Computed properties of Ge2PBr (Pmn21)

The starting structure is that of GeSe (Pnma), with Se replaced by equal parts of P and Br in one ordered arrangement.

Method
Our DFT code relaxed the cell in rVV10, with our DFT code's soft PAW datasets, plane waves to 420 eV, Gaussian smearing of 0.02 eV. That geometry also served for G0W0@PBE (VASP), GLLB-SC (GPAW) and the hybrid B3PW91 (PySCF).

Computing times, on virtual CPUs of a shared Intel Xeon (Granite Rapids) server
Method | k-points | One run
rVV10 (our DFT code) | 7×2×6 | 85 s on 1 CPU
GLLB-SC (GPAW) | 7×2×6 | not given
B3PW91 (PySCF) | 4×1×3 | not given
G0W0@PBE (VASP) | 3×1×3 | not given
One run is the wall time to compute the 8-atom cell from scratch, at fixed geometry with those k-points, plus any analysis of its bands, orbitals and charges, which differs between methods.

The G0W0@PBE k-mesh misses a band edge, which was reached by a step of 0.14 eV along the rVV10 bands. The B3PW91 k-mesh misses a band edge, which was reached by a step of 0.12 eV along the rVV10 bands. The formation energy's elemental references include the Br2 molecule and orthorhombic P. The geometry comes from the rVV10 functional, which tends to make lattice constants too large, by up to about 3%.

Structure
Orthorhombic, Pmn21 (No. 31), with a = 3.818 Å, b = 11.020 Å, c = 4.652 Å
P 2a (0, 0.9030, 0.510)
Ge 2a (0, 0.7255, 0.171), 2a (0, 0.1123, 0.340)
Br 2a (0, 0.3926, 0.979)

Properties
Property | Method and value
Band gap (eV) | rVV10 gives 1.17, G0W0@PBE gives 1.61, GLLB-SC gives 1.88, B3PW91 gives 2.19
Formation energy (eV/atom) | rVV10 gives −0.312
Volume per atom (Å³) | rVV10 gives 24.47
Bulk modulus (GPa) | rVV10 gives 27
Shear modulus (GPa) | rVV10 gives 16
Highest TO phonon at Γ (cm⁻¹) | rVV10 gives 344

In rVV10 the gap is nearly direct; the valence edge is mainly P p and Ge p.

Stability
At 0 K, rVV10 finds no imaginary vibration at the zone centre.